Relaxed structures: Sc2S

In Sc2S, every S atom was replaced by O, Se or Te. Each began in the structure of Sc2S, and the atoms and the lattice relaxed within its symmetry.

Sc2S (P4/nmm), relaxed in PBEsol (our DFT code):
{"group": "P4/nmm", "origin": 2, "cell": {"a": 3.597, "c": 9.278}, "sites": [["S", "2c", 0.25, 0.25, 0.6336], ["Sc", "2c", 0.25, 0.25, 0.3625], ["Sc", "2c", 0.25, 0.25, 0.903]]}

Sc2S (P4/nmm), relaxed in TM (VASP):
{"group": "P4/nmm", "origin": 2, "cell": {"a": 3.651, "c": 9.12}, "sites": [["S", "2c", 0.25, 0.25, 0.6278], ["Sc", "2c", 0.25, 0.25, 0.3452], ["Sc", "2c", 0.25, 0.25, 0.906]]}

Sc2S (P4/nmm), relaxed in HSE03 (our DFT code):
{"group": "P4/nmm", "origin": 2, "cell": {"a": 3.656, "c": 9.158}, "sites": [["S", "2c", 0.25, 0.25, 0.6295], ["Sc", "2c", 0.25, 0.25, 0.3507], ["Sc", "2c", 0.25, 0.25, 0.9058]]}

Sc2S (P4/nmm), relaxed in AM05 (SIESTA):
{"group": "P4/nmm", "origin": 2, "cell": {"a": 3.604, "c": 9.267}, "sites": [["S", "2c", 0.25, 0.25, 0.6314], ["Sc", "2c", 0.25, 0.25, 0.3598], ["Sc", "2c", 0.25, 0.25, 0.9022]]}

Sc2O (P4/nmm), relaxed in PBEsol (our DFT code):
{"group": "P4/nmm", "origin": 2, "cell": {"a": 3.157, "c": 8.929}, "sites": [["O", "2c", 0.25, 0.25, 0.6163], ["Sc", "2c", 0.25, 0.25, 0.3746], ["Sc", "2c", 0.25, 0.25, 0.8763]]}

Sc2O (P4/nmm), relaxed in r2SCAN (our DFT code):
{"group": "P4/nmm", "origin": 2, "cell": {"a": 3.188, "c": 9.015}, "sites": [["O", "2c", 0.25, 0.25, 0.6135], ["Sc", "2c", 0.25, 0.25, 0.3726], ["Sc", "2c", 0.25, 0.25, 0.8765]]}

Sc2O (P4/nmm), relaxed in TM (VASP):
{"group": "P4/nmm", "origin": 2, "cell": {"a": 3.198, "c": 8.975}, "sites": [["O", "2c", 0.25, 0.25, 0.615], ["Sc", "2c", 0.25, 0.25, 0.3712], ["Sc", "2c", 0.25, 0.25, 0.8779]]}

Sc2O (P4/nmm), relaxed in HSE03 (our DFT code):
{"group": "P4/nmm", "origin": 2, "cell": {"a": 3.16, "c": 9.235}, "sites": [["O", "2c", 0.25, 0.25, 0.6095], ["Sc", "2c", 0.25, 0.25, 0.3748], ["Sc", "2c", 0.25, 0.25, 0.875]]}

Sc2O (P4/nmm), relaxed in HSE06 (our DFT code):
{"group": "P4/nmm", "origin": 2, "cell": {"a": 3.219, "c": 8.796}, "sites": [["O", "2c", 0.25, 0.25, 0.6147], ["Sc", "2c", 0.25, 0.25, 0.3708], ["Sc", "2c", 0.25, 0.25, 0.8779]]}

Sc2Se (P4/nmm), relaxed in PBEsol (our DFT code):
{"group": "P4/nmm", "origin": 2, "cell": {"a": 3.765, "c": 9.052}, "sites": [["Sc", "2c", 0.25, 0.25, 0.3135], ["Sc", "2c", 0.25, 0.25, 0.9187], ["Se", "2c", 0.25, 0.25, 0.6243]]}

Sc2Se (P4/nmm), relaxed in r2SCAN (our DFT code):
{"group": "P4/nmm", "origin": 2, "cell": {"a": 3.809, "c": 9.167}, "sites": [["Sc", "2c", 0.25, 0.25, 0.31], ["Sc", "2c", 0.25, 0.25, 0.9203], ["Se", "2c", 0.25, 0.25, 0.6268]]}

Sc2Se (P4/nmm), relaxed in TM (VASP):
{"group": "P4/nmm", "origin": 2, "cell": {"a": 3.785, "c": 9.137}, "sites": [["Sc", "2c", 0.25, 0.25, 0.3059], ["Sc", "2c", 0.25, 0.25, 0.9194], ["Se", "2c", 0.25, 0.25, 0.6235]]}

Sc2Se (P4/nmm), relaxed in HSE03 (our DFT code):
{"group": "P4/nmm", "origin": 2, "cell": {"a": 3.804, "c": 9.144}, "sites": [["Sc", "2c", 0.25, 0.25, 0.3074], ["Sc", "2c", 0.25, 0.25, 0.9196], ["Se", "2c", 0.25, 0.25, 0.6247]]}

Sc2Se (P4/nmm), relaxed in HSE06 (our DFT code):
{"group": "P4/nmm", "origin": 2, "cell": {"a": 3.8, "c": 9.141}, "sites": [["Sc", "2c", 0.25, 0.25, 0.3066], ["Sc", "2c", 0.25, 0.25, 0.9198], ["Se", "2c", 0.25, 0.25, 0.6246]]}

Sc2Te (P4/nmm), relaxed in TM (VASP):
{"group": "P4/nmm", "origin": 2, "cell": {"a": 3.92, "c": 9.715}, "sites": [["Sc", "2c", 0.25, 0.25, 0.2777], ["Sc", "2c", 0.25, 0.25, 0.9265], ["Te", "2c", 0.25, 0.25, 0.6241]]}

Sc2Te (P4/nmm), relaxed in HSE03 (our DFT code) (doubtful: it relaxed to a cell whose proportions differ from the given one's by over 8%):
{"group": "P4/nmm", "origin": 2, "cell": {"a": 3.882, "c": 10.582}, "sites": [["Sc", "2c", 0.25, 0.25, 0.2544], ["Sc", "2c", 0.25, 0.25, 0.9301], ["Te", "2c", 0.25, 0.25, 0.6463]]}

Sc2Te (P4/nmm), relaxed in AM05 (SIESTA):
{"group": "P4/nmm", "origin": 2, "cell": {"a": 3.894, "c": 9.748}, "sites": [["Sc", "2c", 0.25, 0.25, 0.2741], ["Sc", "2c", 0.25, 0.25, 0.9269], ["Te", "2c", 0.25, 0.25, 0.6242]]}

Sc2Se (P4/nmm), held on the lattice of Sc2S, relaxed in PBEsol (our DFT code):
{"group": "P4/nmm", "origin": 2, "cell": {"a": 3.597, "c": 9.278}, "sites": [["Sc", "2c", 0.25, 0.25, 0.309], ["Sc", "2c", 0.25, 0.25, 0.9138], ["Se", "2c", 0.25, 0.25, 0.6216]]}

Sc2Se (P4/nmm), held on the lattice of Sc2S, relaxed in r2SCAN (our DFT code):
{"group": "P4/nmm", "origin": 2, "cell": {"a": 3.663, "c": 9.174}, "sites": [["Sc", "2c", 0.25, 0.25, 0.3061], ["Sc", "2c", 0.25, 0.25, 0.9196], ["Se", "2c", 0.25, 0.25, 0.6251]]}

Sc2Se (P4/nmm), held on the lattice of Sc2S, relaxed in TM (VASP):
{"group": "P4/nmm", "origin": 2, "cell": {"a": 3.653, "c": 9.1}, "sites": [["Sc", "2c", 0.25, 0.25, 0.3048], ["Sc", "2c", 0.25, 0.25, 0.9178], ["Se", "2c", 0.25, 0.25, 0.621]]}

Sc2Se (P4/nmm), held on the lattice of Sc2S, relaxed in HSE03 (our DFT code):
{"group": "P4/nmm", "origin": 2, "cell": {"a": 3.655, "c": 9.164}, "sites": [["Sc", "2c", 0.25, 0.25, 0.3037], ["Sc", "2c", 0.25, 0.25, 0.9185], ["Se", "2c", 0.25, 0.25, 0.623]]}

Sc2Se (P4/nmm), held on the lattice of Sc2S, relaxed in HSE06 (our DFT code):
{"group": "P4/nmm", "origin": 2, "cell": {"a": 3.657, "c": 9.123}, "sites": [["Sc", "2c", 0.25, 0.25, 0.3035], ["Sc", "2c", 0.25, 0.25, 0.9191], ["Se", "2c", 0.25, 0.25, 0.6229]]}
